Relaxed structures: CsAg3S2

Films of CsAg3S2 with (100) faces were cut to different thicknesses. Each has the bulk's composition, and bare surfaces. The in-plane lattice was held at the bulk's, and all atoms relaxed.

The (100) surface of CsAg3S2 (C2/m), 7.3 Å film, relaxed in PBEsol:
12
Lattice="4.2472 0 0 0 8.9723 0 0 0 18.5749" pbc="T T F"
Ag 0 1.769 5.925
S 2.124 0.804 6.255
Cs 2.124 6.506 7.446
Ag 2.124 2.605 8.063
Ag 0 0.505 8.258
S 0 3.97 8.615
S 0 7.816 9.959
Ag 0 2.309 10.317
Ag 2.124 0.209 10.512
Cs 2.124 5.28 11.129
S 2.124 2.009 12.32
Ag 0 1.045 12.65

The (100) surface of CsAg3S2 (C2/m), 14.6 Å film, relaxed in PBEsol:
24
Lattice="4.2472 0 0 0 8.9723 0 0 0 25.8587" pbc="T T F"
Ag 0 1.568 5.635
S 2.124 0.882 6.135
Cs 2.124 6.659 7.263
Ag 2.124 2.784 7.827
Ag 0 1.086 8.392
S 0 3.745 8.8
S 0 7.938 9.568
Ag 2.124 0.327 10.283
Ag 0 2.315 10.891
Cs 2.124 5.409 11.059
Ag 0 8.476 12.036
S 2.124 2.032 12.202
S 0 6.674 13.657
Ag 2.124 0.23 13.823
Cs 0 3.297 14.8
Ag 2.124 6.391 14.968
Ag 0 8.379 15.576
S 2.124 0.769 16.291
S 2.124 4.962 17.058
Ag 2.124 7.62 17.467
Ag 0 5.922 18.032
Cs 0 2.047 18.596
S 0 7.824 19.723
Ag 2.124 7.139 20.224

The (100) surface of CsAg3S2 (C2/m), 21.9 Å film, relaxed in PBEsol:
36
Lattice="4.2472 0 0 0 8.9723 0 0 0 33.1424" pbc="T T F"
Ag 0 1.497 5.603
S 2.124 0.835 6.142
Cs 2.124 6.59 7.254
Ag 2.124 2.748 7.825
Ag 0 1.043 8.363
S 0 3.729 8.771
S 0 7.894 9.547
Ag 2.124 0.293 10.255
Ag 0 2.289 10.85
Cs 2.124 5.383 11.081
Ag 0 8.399 11.993
S 2.124 2 12.157
Ag 2.124 0.169 13.77
S 0 6.752 13.753
Cs 0 3.27 14.644
Ag 2.124 6.583 15.196
Ag 0 8.514 15.679
S 2.124 0.838 16.225
S 2.124 4.788 16.917
Ag 0 6.085 17.463
Ag 2.124 8.017 17.946
Cs 0 2.357 18.498
Ag 2.124 5.458 19.372
S 0 7.847 19.389
S 2.124 3.627 20.985
Ag 0 6.201 21.149
Cs 2.124 0.244 22.062
Ag 0 3.338 22.292
Ag 2.124 5.334 22.887
S 0 6.705 23.595
S 0 1.898 24.371
Ag 0 4.584 24.78
Ag 2.124 2.878 25.317
Cs 2.124 8.009 25.889
S 2.124 4.792 27
Ag 0 4.13 27.539
